Relaxed structures: Na3VO4

Biaxial strain was applied to Na3VO4 in the (001) plane. Positive strain is tensile. The atoms and the rest of the lattice relaxed, so that the only stress is the imposed one.

Na3VO4 (I-42m), relaxed in PBEsol (VASP):
{"group": "I-42m", "cell": {"a": 4.999, "c": 9.506}, "sites": [["Na", "2b", 0, 0, 0.5], ["Na", "4d", 0, 0.5, 0.25], ["O", "8i", 0.1994, 0.1994, 0.1039], ["V", "2a", 0, 0, 0]]}

Na3VO4 (I-42m), +0.8% biaxial strain in the (001) plane, relaxed in PBEsol (VASP):
{"group": "I-42m", "cell": {"a": 5.039, "c": 9.405}, "sites": [["Na", "2b", 0, 0, 0.5], ["Na", "4d", 0, 0.5, 0.25], ["O", "8i", 0.1986, 0.1986, 0.1044], ["V", "2a", 0, 0, 0]]}

Na3VO4 (I-42m), +0.8% biaxial strain in the (001) plane, relaxed in PBE (our DFT code):
{"group": "I-42m", "cell": {"a": 5.096, "c": 9.498}, "sites": [["Na", "2b", 0, 0, 0.5], ["Na", "4d", 0, 0.5, 0.25], ["O", "8i", 0.1972, 0.1972, 0.104], ["V", "2a", 0, 0, 0]]}

Na3VO4 (I-42m), +1.6% biaxial strain in the (001) plane, relaxed in PBEsol (VASP):
{"group": "I-42m", "cell": {"a": 5.079, "c": 9.3}, "sites": [["Na", "2b", 0, 0, 0.5], ["Na", "4d", 0, 0.5, 0.25], ["O", "8i", 0.1977, 0.1977, 0.1049], ["V", "2a", 0, 0, 0]]}

Na3VO4 (I-42m), +1.6% biaxial strain in the (001) plane, relaxed in PBE (our DFT code):
{"group": "I-42m", "cell": {"a": 5.137, "c": 9.396}, "sites": [["Na", "2b", 0, 0, 0.5], ["Na", "4d", 0, 0.5, 0.25], ["O", "8i", 0.1963, 0.1963, 0.1046], ["V", "2a", 0, 0, 0]]}

Na3VO4 (I-42m), +2.4% biaxial strain in the (001) plane, relaxed in PBEsol (VASP):
{"group": "I-42m", "cell": {"a": 5.119, "c": 9.191}, "sites": [["Na", "2b", 0, 0, 0.5], ["Na", "4d", 0, 0.5, 0.25], ["O", "8i", 0.1968, 0.1968, 0.1055], ["V", "2a", 0, 0, 0]]}

Na3VO4 (I-42m), +2.4% biaxial strain in the (001) plane, relaxed in PBE (our DFT code):
{"group": "I-42m", "cell": {"a": 5.177, "c": 9.291}, "sites": [["Na", "2b", 0, 0, 0.5], ["Na", "4d", 0, 0.5, 0.25], ["O", "8i", 0.1954, 0.1954, 0.1051], ["V", "2a", 0, 0, 0]]}

Na3VO4 (I-42m), +2.4% biaxial strain in the (001) plane, relaxed in r2SCAN (our DFT code):
{"group": "I-42m", "cell": {"a": 5.107, "c": 9.146}, "sites": [["Na", "2b", 0, 0, 0.5], ["Na", "4d", 0, 0.5, 0.25], ["O", "8i", 0.1968, 0.1968, 0.1057], ["V", "2a", 0, 0, 0]]}

Na3VO4 (I-42m), +2.4% biaxial strain in the (001) plane, other dimensions held, relaxed in PBEsol (VASP):
{"group": "I-42m", "cell": {"a": 5.119, "c": 9.506}, "sites": [["Na", "2b", 0, 0, 0.5], ["Na", "4d", 0, 0.5, 0.25], ["O", "8i", 0.1959, 0.1959, 0.1036], ["V", "2a", 0, 0, 0]]}

Na3VO4 (I-42m), +2.4% biaxial strain in the (001) plane, other dimensions held, relaxed in PBE (our DFT code):
{"group": "I-42m", "cell": {"a": 5.177, "c": 9.596}, "sites": [["Na", "2b", 0, 0, 0.5], ["Na", "4d", 0, 0.5, 0.25], ["O", "8i", 0.1946, 0.1946, 0.1033], ["V", "2a", 0, 0, 0]]}
